Tetragonal ZrMn4Si2 from first principles

The starting structure is that of ZrFe4Si2 (P42/mnm), with Fe replaced by Mn.

VASP relaxed the atoms and the lattice in PBE, with PBE PAW potentials (Si, Mn_pv, Zr_sv), a 520 eV cutoff, Gaussian smearing of 0.1 eV and 4×4×7 k-points along the computed cell's own vectors. The spins are collinear and spin–orbit coupling is left out, so no moment has an orbital part. An atom's moment is the part within a sphere round it, so the atoms' moments needn't add up to the cell's. In a test, a search of spin orders like the one below ended with antiparallel spins for three in four known antiferromagnets, and with parallel ones for seven in eight ferromagnets.

Computing times, on virtual CPUs of a shared Intel Xeon server
Method | k-points | Work | Runs | Total CPU time
PBE (VASP) | 4×4×7 | 1 cell of 14 atoms, relaxed | 6 | 8.9 h
A total includes any relaxation, mostly from another method's geometry, and further runs for band edges, spin states, other properties or references, whose cells and meshes can differ.

The PBE formation energy is against the pure elements, each relaxed by the same method, and has no fitted corrections. In a test on known compounds, such values lay typically 0.05 eV per atom from measured enthalpies, and over 0.18 in one case of ten. It doesn't show whether the crystal is stable against other compounds.

The crystal is tetragonal (P42/mnm). Its 14-atom cell in fractional coordinates:
a, b, c = 6.851, 6.851, 3.835 Å; α, β, γ = 90°, 90°, 90°
Si 0.2128 0.7872 0
Si 0.2872 0.2872 0.5
Si 0.7128 0.7128 0.5
Si 0.7872 0.2128 0
Mn 0.5929 0.1433 0.5
Mn 0.4071 0.8567 0.5
Mn 0.1433 0.5929 0.5
Mn 0.8567 0.4071 0.5
Mn 0.0929 0.3567 0
Mn 0.9071 0.6433 0
Mn 0.6433 0.9071 0
Mn 0.3567 0.0929 0
Zr 0.5 0.5 0
Zr 0 0 0.5

Spin moments in μB, in the same order of atoms:
PBE: 0.00 0.00 0.00 0.00 0.00 0.00 0.00 0.00 0.00 0.00 0.00 0.00 0.00 0.00

Property | Method and value
Net spin moment of the 14-atom cell | PBE gives 0.00 μB
Formation energy | PBE gives −0.482 eV/atom
Volume | PBE gives 12.86 Å³ per atom

In PBE the state given has no atom with a moment of 0.1 μB or more, and no gap or one of under 0.1 eV. Its spins started with sizes of 4 μB on Mn. The crystal was first relaxed from a start with parallel spins, and two other patterns of signs were then tried at that geometry. The first state is the one given. The nearest other had antiparallel spins that cancel, and lay within 1 meV per atom of Mn of it, above or below. So small a difference leaves the true order open. The relaxation kept the symmetry of the atoms and their starting spins. Any distortions of under 0.02 Å were then averaged out.